Relaxed structures: MoPd4

One point defect at a time was put into MoPd4: Pd-on-Mo antisite; Pd vacancy; H interstitial. The perfect cell has 30 atoms. Its lattice was held, and the atoms relaxed.

A neutral Pd-on-Mo antisite in MoPd4 (I4/m), 30-atom cell, relaxed in r2SCAN:
{"group": "C2/m", "cell": {"a": 8.775, "b": 11.537, "c": 8.775, "beta": 90.0}, "sites": [["Mo", "2d", 0, 0.5, 0.5], ["Mo", "4g", 0, 0.3317, 0], ["Mo", "4h", 0, 0.1668, 0.5], ["Pd", "2a", 0, 0, 0], ["Pd", "4i", 0.0957, 0, 0.3042], ["Pd", "4i", 0.0973, 0.5, 0.8015], ["Pd", "4i", 0.1944, 0.5, 0.0974], ["Pd", "4i", 0.199, 0, 0.5959], ["Pd", "8j", 0.096, 0.3338, 0.3021], ["Pd", "8j", 0.0983, 0.1687, 0.7985], ["Pd", "8j", 0.1987, 0.3334, 0.5961], ["Pd", "8j", 0.2008, 0.1681, 0.0974]]}

A neutral Pd-on-Mo antisite in MoPd4 (I4/m), 30-atom cell, relaxed in PBEsol:
{"group": "C2/m", "cell": {"a": 8.708, "b": 11.477, "c": 8.708, "beta": 90.0}, "sites": [["Mo", "2d", 0, 0.5, 0.5], ["Mo", "4g", 0, 0.3319, 0], ["Mo", "4h", 0, 0.1668, 0.5], ["Pd", "2a", 0, 0, 0], ["Pd", "4i", 0.0962, 0, 0.3034], ["Pd", "4i", 0.0973, 0.5, 0.8015], ["Pd", "4i", 0.1953, 0.5, 0.0979], ["Pd", "4i", 0.1989, 0, 0.5959], ["Pd", "8j", 0.0962, 0.3337, 0.3019], ["Pd", "8j", 0.0985, 0.1685, 0.7985], ["Pd", "8j", 0.1988, 0.3333, 0.5965], ["Pd", "8j", 0.2009, 0.1679, 0.0976]]}

A neutral Pd vacancy in MoPd4 (I4/m), 30-atom cell, relaxed in r2SCAN:
29
Lattice="-3.1025 3.1025 -5.7687 3.1025 -3.1025 -5.7687 -6.2051 -6.2051 0" pbc="T T T"
Pd -5.508 -4.365 -9.66
Mo -3.106 -3.094 -9.593
Pd -0.627 -1.831 -9.609
Mo -6.195 -6.204 -7.697
Pd -3.742 -4.932 -7.687
Pd -1.279 -3.744 -7.674
Pd 1.302 -2.454 -7.72
Pd -2.503 -1.3 -7.698
Pd -7.472 -3.7 -7.641
Pd -5.002 -2.457 -7.65
Pd -4.346 -6.856 -5.769
Pd -1.765 -5.633 -5.769
Pd -5.568 -4.384 -5.769
Pd 0.667 -4.349 -5.769
Mo -9.295 -3.111 -5.769
Mo -3.137 -3.102 -5.769
Pd -0.62 -1.818 -5.769
Pd -4.493 -0.65 -5.769
Pd -1.831 0.618 -5.769
Pd -3.742 -4.932 -3.85
Pd -7.472 -3.7 -3.896
Pd -1.279 -3.744 -3.863
Pd -5.002 -2.457 -3.887
Mo -6.195 -6.204 -3.84
Pd 1.302 -2.454 -3.817
Pd -2.503 -1.3 -3.839
Pd -5.508 -4.365 -1.877
Mo -3.106 -3.094 -1.945
Pd -0.627 -1.831 -1.928

A neutral Pd vacancy in MoPd4 (I4/m), 30-atom cell, relaxed in PBEsol:
29
Lattice="-3.0787 3.0787 -5.7385 3.0787 -3.0787 -5.7385 -6.1575 -6.1575 0" pbc="T T T"
Pd -5.472 -4.329 -9.606
Pd -0.622 -1.819 -9.562
Mo -3.083 -3.073 -9.546
Mo -6.149 -6.156 -7.658
Pd 1.286 -2.437 -7.677
Pd -2.48 -1.285 -7.659
Pd -3.711 -4.898 -7.65
Pd -7.411 -3.673 -7.604
Pd -1.265 -3.714 -7.639
Pd -4.96 -2.44 -7.609
Pd -4.312 -6.801 -5.739
Pd -1.763 -5.584 -5.739
Pd -5.524 -4.348 -5.739
Pd 0.656 -4.316 -5.739
Mo -9.222 -3.084 -5.739
Mo -3.108 -3.078 -5.739
Pd -0.617 -1.81 -5.739
Pd -4.445 -0.644 -5.739
Pd -1.82 0.613 -5.739
Pd -7.411 -3.673 -3.873
Pd -4.96 -2.44 -3.868
Mo -6.149 -6.156 -3.82
Pd -3.711 -4.898 -3.828
Pd -1.265 -3.714 -3.838
Pd 1.286 -2.437 -3.8
Pd -2.48 -1.285 -3.818
Pd -5.472 -4.329 -1.871
Mo -3.083 -3.073 -1.931
Pd -0.622 -1.819 -1.915

A neutral H interstitial in MoPd4 (I4/m), 30-atom cell, relaxed in r2SCAN:
31
Lattice="-3.1025 3.1025 -5.7687 3.1025 -3.1025 -5.7687 -6.2051 -6.2051 0" pbc="T T T"
Pd -5.567 -4.377 -9.614
Mo -3.106 -3.109 -9.614
Pd -0.65 -1.825 -9.614
Mo -6.211 -6.182 -7.673
Pd -3.737 -4.937 -7.69
Pd -7.471 -3.735 -7.692
Pd -1.285 -3.741 -7.685
Pd -4.928 -2.475 -7.691
Pd 1.267 -2.46 -7.662
Pd -2.47 -1.28 -7.692
Mo -3.109 -9.285 -5.788
Pd -4.368 -6.838 -5.768
Pd -1.826 -5.578 -5.769
Pd -5.563 -4.376 -5.765
Pd 0.633 -4.382 -5.769
Mo -3.1 -3.105 -5.773
Pd -6.84 -1.835 -5.77
Pd -0.632 -1.831 -5.769
Pd -4.388 -0.639 -5.775
Pd -1.836 0.643 -5.798
Mo -6.151 -6.226 -3.846
Pd -3.727 -4.928 -3.846
Pd -7.48 -3.716 -3.846
Pd -1.265 -3.744 -3.846
Pd -4.933 -2.472 -3.846
Pd 1.282 -2.468 -3.846
Pd -2.478 -1.304 -3.846
H -1.924 0.633 -3.846
Pd -5.563 -4.376 -1.927
Mo -3.1 -3.105 -1.919
Pd -0.632 -1.831 -1.923

A neutral H interstitial in MoPd4 (I4/m), 30-atom cell, relaxed in PBEsol:
31
Lattice="-3.0787 3.0787 -5.7385 3.0787 -3.0787 -5.7385 -6.1575 -6.1575 0" pbc="T T T"
Pd -5.525 -4.34 -9.564
Mo -3.082 -3.086 -9.564
Pd -0.649 -1.812 -9.564
Pd -7.41 -3.706 -7.651
Pd -4.893 -2.456 -7.651
Pd -2.451 -1.266 -7.65
Mo -6.162 -6.137 -7.634
Pd -3.708 -4.902 -7.65
Pd -1.271 -3.712 -7.647
Pd 1.256 -2.443 -7.623
Mo -3.083 -9.216 -5.755
Pd -1.823 0.636 -5.767
Pd -4.331 -6.784 -5.739
Pd -1.814 -5.534 -5.739
Pd -5.52 -4.339 -5.735
Pd 0.627 -4.345 -5.74
Mo -3.076 -3.082 -5.743
Pd -6.787 -1.823 -5.74
Pd -0.626 -1.82 -5.739
Pd -4.35 -0.633 -5.743
Mo -6.103 -6.178 -3.826
Pd -3.697 -4.893 -3.826
Pd -7.417 -3.688 -3.826
Pd -1.251 -3.715 -3.826
Pd -4.897 -2.453 -3.826
Pd 1.268 -2.449 -3.826
Pd -2.458 -1.29 -3.826
H -1.926 0.628 -3.826
Pd -5.52 -4.339 -1.916
Mo -3.076 -3.082 -1.908
Pd -0.626 -1.82 -1.912
